Pb5SSe3Te (R3m)

The starting structure is that of PbSe (Fm-3m), with 1/5 of the Se replaced by S and 1/5 of the Se replaced by Te in one ordered arrangement.

Structure relaxed by PBEsol in our DFT code. Also run on that structure: the hybrid HSE06 (our DFT code).

Computing times, on virtual CPUs of a shared AMD EPYC server
Method | k-points | One run
PBEsol (our DFT code) | 7×7×7 | 2 min on 1 CPU
r2SCAN (our DFT code) | 7×7×7 | 3.6 min on 1 CPU
TASK (VASP) | 7×7×7 | not given
HSE06 (our DFT code) | 4×4×4 | 84 s on 4 CPUs
HSE12 (our DFT code) | 4×4×4 | 66 s on 4 CPUs
One run is the wall time to compute the 10-atom cell from scratch, at fixed geometry with those k-points, plus any analysis of its bands, orbitals and charges, which differs between methods.

Spin-orbit coupling is left out of the properties listed below, though the crystal holds Pb and Te. The formation energy's elemental references include the S8 molecule. For the thermal conductivity, force constants were fitted to randomly displaced supercells, with k-meshes of their own, for the phonons' Boltzmann equation with three-phonon, four-phonon and isotope scattering. The crystal is perfect, ordered and at its 0 K volume, and conduction and scattering by electrons are left out. With PBEsol, half of about 90 measured crystals came within a fifth and nine in ten within a factor of 1.7, not counting the softest and most anharmonic, for which no value is given. Heat that tunnels between modes is added, by Wigner's formula. Where vibrations are sensitive to thermal motion, as here, PBEsol has typically come out a sixth too low. A random alloy can conduct several times less than an ordered one, and tens of times less if its masses differ widely. A learned potential lacks long-range dipole forces, and is typically 10 to 25% from DFT.

Property | PBEsol | HSE06
Band gap (eV) | 0.27 | 0.73
Formation energy (eV/atom) | −0.504 | n/a
Volume per atom (Å³) | 28.76 | n/a
Mean lattice thermal conductivity at 300 K (W/(m K)) | 1.21 | n/a

The PBEsol gap is so narrow that the bands may be crossed or inverted. TASK in the program VASP disagrees on the band gap, giving 1.33 eV. r2SCAN in our DFT code disagrees on the formation energy, giving −0.641 eV/atom.

The polar vibrations of monochalcogenides of Ge, Sn or Pb are sensitive to the pseudopotential, the basis and, with a narrow gap or none, the k-mesh. Under one functional, two programs can differ on them by tens of cm⁻¹, and even on whether the cell is stable, so a difference between methods needn't come from the functional. At 0 K, PBEsol finds no imaginary vibration at the zone centre.

{"space_group": "R3m (No. 160, hexagonal axes)", "abc_angstrom": [4.334, 4.334, 53.048], "angles": [90, 90, 120], "sites": [["S", "3a", 0, 0, 0.4976], ["Se", "3a", 0, 0, 0.3019], ["Se", "3a", 0, 0, 0.1006], ["Se", "3a", 0, 0, 0.7012], ["Te", "3a", 0, 0, 0.8985], ["Pb", "3a", 0, 0, 0.0017], ["Pb", "3a", 0, 0, 0.6025], ["Pb", "3a", 0, 0, 0.1945], ["Pb", "3a", 0, 0, 0.8005], ["Pb", "3a", 0, 0, 0.401]]}